Relaxed structures: La5YO9

One point defect at a time was put into La5YO9: O vacancy (site 5 of 5); La vacancy (site 3 of 3). The perfect cell has 30 atoms. Its lattice was held, and the atoms relaxed.

La5YO9 (R3), relaxed in PBEsol (VASP):
{"group": "R3", "cell": {"a": 6.691, "c": 17.977}, "sites": [["La", "3a", 0, 0, 0.2502], ["La", "3a", 0, 0, 0.9194], ["La", "9b", 0.0049, 0.6692, 0.4136], ["O", "3a", 0, 0, 0.1174], ["O", "3a", 0, 0, 0.4524], ["O", "3a", 0, 0, 0.7885], ["O", "9b", 0.0003, 0.6778, 0.5505], ["O", "9b", 0.0128, 0.3441, 0.3333], ["Y", "3a", 0, 0, 0.5796]]}

A neutral O vacancy (site 5 of 5) in La5YO9 (R3), 30-atom cell, relaxed in PBEsol (VASP):
29
Lattice="-3.3456 5.7947 0 3.3456 5.7947 0 0 -3.8631 -11.9845" pbc="T T T"
La 1.104 1.932 -10.503
La -2.224 3.873 -10.503
La 1.12 5.784 -10.503
O 0 7.726 -9.867
O 0 0 -9.831
O 0 3.863 -9.805
O 1.1 1.873 -8.086
O -2.273 3.906 -8.086
O 1.174 5.811 -8.086
Y 0 0 -7.521
La 0 3.863 -7.438
La 0 7.726 -7.415
O -0.988 1.823 -6.013
O 2.261 4.027 -6.013
O -1.273 5.739 -6.013
La 1.083 1.894 -4.546
La -2.247 3.91 -4.546
La 1.164 5.785 -4.546
O 0 3.863 -3.881
O 0 0 -3.774
O 1.258 1.933 -2.163
O -2.301 3.739 -2.163
O 1.043 5.918 -2.163
La 0 0 -1.456
La 0 3.863 -1.517
Y 0 7.726 -1.403
O -1.083 5.829 -0.032
O 2.184 7.736 -0.032
O -1.101 9.613 -0.032

A neutral La vacancy (site 3 of 3) in La5YO9 (R3), 30-atom cell, spin-polarized, relaxed in PBEsol (VASP):
29
Lattice="-3.3456 5.7947 0 3.3456 5.7947 0 0 -3.8631 -11.9845" pbc="T T T"
La 1.08 1.965 -10.491
La -2.184 3.877 -10.491
La 1.104 5.747 -10.491
O 0 0 -9.877
O 0 3.863 -9.934
O 0 7.726 -9.925
O 1.169 1.743 -8.139
O -2.421 3.911 -8.139
O 1.252 5.935 -8.139
Y 0 0 -7.502
La 0 7.726 -7.497
O -1.122 1.622 -5.879
O 2.502 4.012 -5.879
O -1.38 5.956 -5.879
La 1.088 1.92 -4.581
La -2.227 3.892 -4.581
La 1.139 5.777 -4.581
O 0 3.863 -3.868
O 0 7.726 -3.857
O 0 0 -3.75
O 1.19 1.94 -2.093
O -2.261 3.794 -2.093
O 1.071 5.856 -2.093
Y 0 7.726 -1.586
La 0 3.863 -1.458
La 0 0 -1.44
O -1.067 5.838 -0.035
O 2.169 7.746 -0.035
O -1.102 9.595 -0.035
